Tetragonal NaLuRhSb from first principles

NaLuRhSb was derived from LiScRhSb (F-43m) by replacing Sc by Lu, then replacing Li by Na, then rearranging the Na and Rh atoms into a pattern of space group P-42m.

Method
r2SCAN: meta-GGA DFT (our DFT code), gave the structure
PBEsol: plane-wave DFT (our DFT code), relaxed for itself
PET-MAD-S 1.6: machine-learned potential, relaxed for itself

Computing times, on virtual CPUs of a shared AMD EPYC server
Method | k-points | One run
r2SCAN (our DFT code) | 5×5×5 | 2.1 min on 2 CPUs
r2SCAN (VASP) | 5×5×5 | not given
PBEsol (our DFT code) | 5×5×5 | 2.2 min on 1 CPU
mBEEF (VASP) | 5×5×5 | not given
HSE06 (our DFT code) | 5×5×5 | 2.3 min on 12 CPUs
PBE0-1/3 (our DFT code) | 3×3×3 | 1.9 min on 4 CPUs
PET-MAD-S 1.6 | n/a | under 1 s on 1 CPU
One run is the wall time to compute the 16-atom cell from scratch, at fixed geometry with those k-points, plus any analysis of its bands, orbitals and charges, which differs between methods. Semilocal runs correct the energies, forces and stresses of PBE0-1/3 (our DFT code) for a coarse k-mesh, and a single run's time leaves them out.

The cell's proportions changed by 38% as it relaxed. A machine-learned potential finds that this structure, once disturbed, distorts and gains at least 97 meV per atom. A review of the runs doubts the band gap from PBE0-1/3 (our DFT code), as the k-mesh, or the interpolation on it, may be too coarse. A review of the runs doubts the band gap from PBE0-1/3 (our DFT code), as the run may have ended in a false, metastable or unconverged electronic or spin state.

Structure
data_NaLuRhSb
_symmetry_space_group_name_H-M 'P-42m'
_symmetry_Int_Tables_number 111
_cell_length_a 6.197
_cell_length_b 6.197
_cell_length_c 8.63
_cell_angle_alpha 90
_cell_angle_beta 90
_cell_angle_gamma 90
loop_
_atom_site_label
_atom_site_fract_x
_atom_site_fract_y
_atom_site_fract_z
Na1 0 0.5 0.5
Na2 0.5 0.5 0
Rh1 0 0 0
Lu1 0.2375 0.2375 0.2069
Na3 0 0 0.5
Rh2 0 0.5 0
Rh3 0.5 0.5 0.5
Sb1 0.2556 0.7444 0.2429

Properties
Property | r2SCAN | PBEsol | PET-MAD-S 1.6
Formation energy (eV/atom) | −0.495 | −0.404 | −0.526
Volume per atom (Å³) | 20.71 | 20.20 | 20.48

It has no band gap in r2SCAN. It has none in HSE06 either. PBE0-1/3 typically makes a semiconductor's gap 1.1 eV too wide. The hybrid PBE0-1/3 in our DFT code disagrees on the band gap, giving 0.75 eV.

Stability
At 0 K, PBEsol finds it unstable, with imaginary vibration at the zone centre (down to 63i cm⁻¹). In r2SCAN another ordering, of space group F-43m, lies 150 meV/atom lower.